Relaxed structures: YCu4Zn2

One point defect at a time was put into YCu4Zn2: Cu vacancy; Y-on-Cu antisite. The perfect cell has 28 atoms. Its lattice was held, and the atoms relaxed.

YCu4Zn2 (I4/mmm), relaxed in r2SCAN+rVV10:
{"group": "I4/mmm", "cell": {"a": 6.365, "c": 4.921}, "sites": [["Cu", "8h", 0.1902, 0.1902, 0.5], ["Y", "2a", 0, 0, 0], ["Zn", "4d", 0, 0.5, 0.25]]}

A neutral Cu vacancy in YCu4Zn2 (I4/mmm), 28-atom cell, relaxed in r2SCAN:
{"group": "Imm2", "cell": {"a": 9.043, "b": 9.886, "c": 9.043}, "sites": [["Cu", "2a", 0, 0, 0.3063], ["Cu", "2b", 0, 0.5, 0.3133], ["Cu", "2b", 0, 0.5, 0.6894], ["Cu", "4c", 0.1833, 0, 0.509], ["Cu", "4c", 0.1912, 0.5, 0.4994], ["Cu", "4d", 0, 0.2462, 0.1888], ["Cu", "4d", 0, 0.2617, 0.8129], ["Cu", "8e", 0.1906, 0.2481, 0.9989], ["Y", "2a", 0, 0, 0.9795], ["Y", "2b", 0, 0.5, 0.0048], ["Y", "4d", 0, 0.247, 0.5028], ["Zn", "8e", 0.2479, 0.3745, 0.248], ["Zn", "8e", 0.2486, 0.1243, 0.2508]]}

A neutral Cu vacancy in YCu4Zn2 (I4/mmm), 28-atom cell, relaxed in PBEsol:
{"group": "Imm2", "cell": {"a": 8.994, "b": 9.806, "c": 8.994}, "sites": [["Cu", "2a", 0, 0, 0.3053], ["Cu", "2b", 0, 0.5, 0.3123], ["Cu", "2b", 0, 0.5, 0.6898], ["Cu", "4c", 0.1825, 0, 0.5092], ["Cu", "4c", 0.1917, 0.5, 0.4995], ["Cu", "4d", 0, 0.2468, 0.1894], ["Cu", "4d", 0, 0.2609, 0.8122], ["Cu", "8e", 0.1912, 0.2485, 0.9991], ["Y", "2a", 0, 0, 0.9796], ["Y", "2b", 0, 0.5, 0.0042], ["Y", "4d", 0, 0.2475, 0.5025], ["Zn", "8e", 0.2485, 0.1243, 0.251], ["Zn", "8e", 0.2489, 0.3745, 0.2482]]}

A neutral Cu vacancy in YCu4Zn2 (I4/mmm), 28-atom cell, relaxed in r2SCAN+rVV10:
{"group": "Imm2", "cell": {"a": 9.002, "b": 9.843, "c": 9.002}, "sites": [["Cu", "2a", 0, 0, 0.3055], ["Cu", "2b", 0, 0.5, 0.313], ["Cu", "2b", 0, 0.5, 0.6895], ["Cu", "4c", 0.1829, 0, 0.5092], ["Cu", "4c", 0.1914, 0.5, 0.4995], ["Cu", "4d", 0, 0.2464, 0.1891], ["Cu", "4d", 0, 0.2613, 0.8126], ["Cu", "8e", 0.1908, 0.2482, 0.999], ["Y", "2a", 0, 0, 0.9788], ["Y", "2b", 0, 0.5, 0.0046], ["Y", "4d", 0, 0.247, 0.5028], ["Zn", "8e", 0.2484, 0.3745, 0.248], ["Zn", "8e", 0.2486, 0.1242, 0.2509]]}

A neutral Y-on-Cu antisite in YCu4Zn2 (I4/mmm), 28-atom cell, relaxed in r2SCAN:
{"group": "Imm2", "cell": {"a": 9.043, "b": 9.886, "c": 9.043}, "sites": [["Cu", "2a", 0, 0, 0.3364], ["Cu", "2b", 0, 0.5, 0.3144], ["Cu", "2b", 0, 0.5, 0.6794], ["Cu", "4c", 0.1986, 0, 0.5033], ["Cu", "4c", 0.2002, 0.5, 0.4895], ["Cu", "4d", 0, 0.2442, 0.1899], ["Cu", "4d", 0, 0.268, 0.8069], ["Cu", "8e", 0.1854, 0.2409, 0.9915], ["Y", "2a", 0, 0, 0.0504], ["Y", "2a", 0, 0, 0.7304], ["Y", "2b", 0, 0.5, 0.0036], ["Y", "4d", 0, 0.2562, 0.4931], ["Zn", "8e", 0.2248, 0.3687, 0.2392], ["Zn", "8e", 0.2463, 0.3767, 0.7493]]}

A neutral Y-on-Cu antisite in YCu4Zn2 (I4/mmm), 28-atom cell, relaxed in PBEsol:
{"group": "Imm2", "cell": {"a": 8.994, "b": 9.806, "c": 8.994}, "sites": [["Cu", "2a", 0, 0, 0.3337], ["Cu", "2b", 0, 0.5, 0.3142], ["Cu", "2b", 0, 0.5, 0.6808], ["Cu", "4c", 0.1993, 0, 0.5025], ["Cu", "4c", 0.1999, 0.5, 0.4908], ["Cu", "4d", 0, 0.2437, 0.19], ["Cu", "4d", 0, 0.267, 0.8069], ["Cu", "8e", 0.1867, 0.2423, 0.9923], ["Y", "2a", 0, 0, 0.0466], ["Y", "2a", 0, 0, 0.7271], ["Y", "2b", 0, 0.5, 0.004], ["Y", "4d", 0, 0.2563, 0.4931], ["Zn", "8e", 0.2256, 0.3692, 0.2406], ["Zn", "8e", 0.2468, 0.3767, 0.7489]]}

A neutral Y-on-Cu antisite in YCu4Zn2 (I4/mmm), 28-atom cell, relaxed in r2SCAN+rVV10:
{"group": "Imm2", "cell": {"a": 9.002, "b": 9.843, "c": 9.002}, "sites": [["Cu", "2a", 0, 0, 0.3354], ["Cu", "2b", 0, 0.5, 0.3142], ["Cu", "2b", 0, 0.5, 0.6796], ["Cu", "4c", 0.1988, 0, 0.503], ["Cu", "4c", 0.2002, 0.5, 0.4896], ["Cu", "4d", 0, 0.2439, 0.1899], ["Cu", "4d", 0, 0.2677, 0.8071], ["Cu", "8e", 0.186, 0.2414, 0.9918], ["Y", "2a", 0, 0, 0.0491], ["Y", "2a", 0, 0, 0.7302], ["Y", "2b", 0, 0.5, 0.0037], ["Y", "4d", 0, 0.256, 0.4932], ["Zn", "8e", 0.2251, 0.3687, 0.2396], ["Zn", "8e", 0.2464, 0.3768, 0.7491]]}
